Relaxed structures: GaAl4As5

The amount of Cd in GaAl4As5 was varied, by putting it in place of one Al atom (site 1 of 4) in cells of 30, 20 and 10 atoms. In each cell the atoms and the lattice relaxed.

Cd substituting for Al (site 1 of 4) in GaAl4As5 (Cm), 8.33% Cd, relaxed in r2SCAN (VASP):
30
Lattice="-3.2888 -6.0275 -5.834 -3.2888 6.0275 -5.834 9.8672 0 -0.0113" pbc="T T T"
Al -3.272 0 -9.306
As 4.161 0 -9.237
As 0.85 -1.988 -8.181
As 0.85 1.988 -8.181
Ga 3.318 -2.004 -8.139
Ga 3.318 2.004 -8.139
As -2.418 -3.905 -7.088
As -2.418 3.905 -7.088
Al 0.016 -4.003 -7.033
As -2.441 0 -6.983
Al 0.021 0 -6.987
Al 0.016 4.003 -7.033
Al -3.285 -2.008 -5.827
As 4.113 -2.029 -5.81
Al -3.285 2.008 -5.827
As 4.113 2.029 -5.81
As 0.792 -4.028 -4.696
Al 3.26 -4.028 -4.658
As 0.816 0 -4.662
Al 3.279 0 -4.691
As 0.792 4.028 -4.696
Al 3.26 4.028 -4.658
Al -0.005 -2.026 -3.517
As 7.394 -2.012 -3.507
Al -0.005 2.026 -3.517
As 7.394 2.012 -3.507
As 4.079 0 -2.373
Ga 6.544 0 -2.344
Cd 0.002 0 -0.001
As 7.26 0 -0.016

Cd substituting for Al (site 1 of 4) in GaAl4As5 (Cm), 8.33% Cd, relaxed in PBEsol (VASP):
30
Lattice="-3.2869 -6.0268 -5.8331 -3.2869 6.0268 -5.8331 9.8653 0 -0.0135" pbc="T T T"
Al -3.272 0 -9.304
As 4.154 0 -9.249
As 0.858 -1.988 -8.181
As 0.858 1.988 -8.181
Ga 3.322 -2.003 -8.142
Ga 3.322 2.003 -8.142
As -2.421 -3.919 -7.078
As -2.421 3.919 -7.078
Al 0.018 -4.003 -7.035
As -2.439 0 -6.981
Al 0.024 0 -6.987
Al 0.018 4.003 -7.035
Al -3.282 -2.01 -5.826
As 4.113 -2.03 -5.816
Al -3.282 2.01 -5.826
As 4.113 2.03 -5.816
As 0.791 -4.028 -4.696
Al 3.259 -4.03 -4.658
As 0.815 0 -4.659
Al 3.279 0 -4.696
As 0.791 4.028 -4.696
Al 3.259 4.03 -4.658
Al -0.007 -2.026 -3.515
As 7.389 -2.011 -3.503
Al -0.007 2.026 -3.515
As 7.389 2.011 -3.503
As 4.084 0 -2.376
Ga 6.543 0 -2.344
Cd 0.002 0 -0.001
As 7.274 0 -0.022

Cd substituting for Al (site 1 of 4) in GaAl4As5 (Cm), 12.5% Cd, relaxed in r2SCAN (VASP):
20
Lattice="-3.2959 1.982 -5.8447 0.0091 7.9812 0.0134 6.655 -1.9976 -5.8968" pbc="T T T"
Al 3.342 3.975 -11.696
As 4.196 3.979 -9.38
As 4.228 -0.003 -9.272
As 0.87 1.977 -8.228
Ga 3.351 1.988 -8.178
As 0.902 5.988 -8.245
Ga 3.354 5.978 -8.191
Al 0.074 4 -7.068
Al 0.063 7.954 -7.026
As 4.049 5.974 -5.851
Cd 6.642 5.98 -5.864
As 4.164 1.999 -5.845
Al 3.288 -0.009 -4.702
As 0.825 3.962 -4.734
Al 3.286 3.989 -4.692
As 0.825 7.988 -4.673
Al -0.001 2.005 -3.502
Al 0.015 5.952 -3.538
As 0.914 5.867 -1.265
As 0.933 2.111 -1.245

Cd substituting for Al (site 1 of 4) in GaAl4As5 (Cm), 12.5% Cd, relaxed in PBEsol (VASP):
20
Lattice="-3.2961 1.9783 -5.844 0.0096 7.9702 0.0144 6.6562 -1.9951 -5.8971" pbc="T T T"
Al 3.34 3.968 -11.693
Cd 3.352 7.949 -11.709
As 4.194 3.974 -9.375
As 4.219 -0.001 -9.286
As 0.875 1.972 -8.231
Ga 3.349 1.986 -8.18
As 0.911 5.98 -8.245
Ga 3.359 5.972 -8.19
Al 0.074 3.994 -7.07
Al 0.063 7.941 -7.021
As 4.162 1.995 -5.851
As 4.069 5.965 -5.857
Al 3.288 -0.012 -4.703
As 0.825 3.954 -4.733
Al 3.286 3.985 -4.69
As 0.826 7.976 -4.669
Al -0.006 2.002 -3.495
Al 0.012 5.941 -3.534
As 0.911 5.869 -1.257
As 0.93 2.097 -1.236

Cd substituting for Al (site 1 of 4) in GaAl4As5 (Cm), 25% Cd, relaxed in r2SCAN (VASP):
10
Lattice="0 -4.0086 0 -3.3011 2.0043 -5.8865 6.7206 2.0043 -5.9644" pbc="T T T"
Cd 3.394 0 -11.807
As 4.286 0 -9.334
As 0.936 2.004 -8.331
Ga 3.416 2.004 -8.237
Al 0.116 0 -7.159
As 4.081 -2.004 -5.87
As 0.803 0 -4.783
Al 3.277 0 -4.741
Al 0.015 -2.004 -3.586
As 0.989 -2.004 -1.352

Cd substituting for Al (site 1 of 4) in GaAl4As5 (Cm), 25% Cd, relaxed in PBEsol (VASP):
10
Lattice="0 -4.0077 0 -3.2981 2.0038 -5.8789 6.7052 2.0038 -5.9514" pbc="T T T"
Cd 3.389 0 -11.79
As 4.261 0 -9.329
As 0.935 2.004 -8.319
Ga 3.409 2.004 -8.221
Al 0.109 0 -7.148
As 4.088 -2.004 -5.865
As 0.797 0 -4.773
Al 3.271 0 -4.733
Al 0.008 -2.004 -3.575
As 0.972 -2.004 -1.331
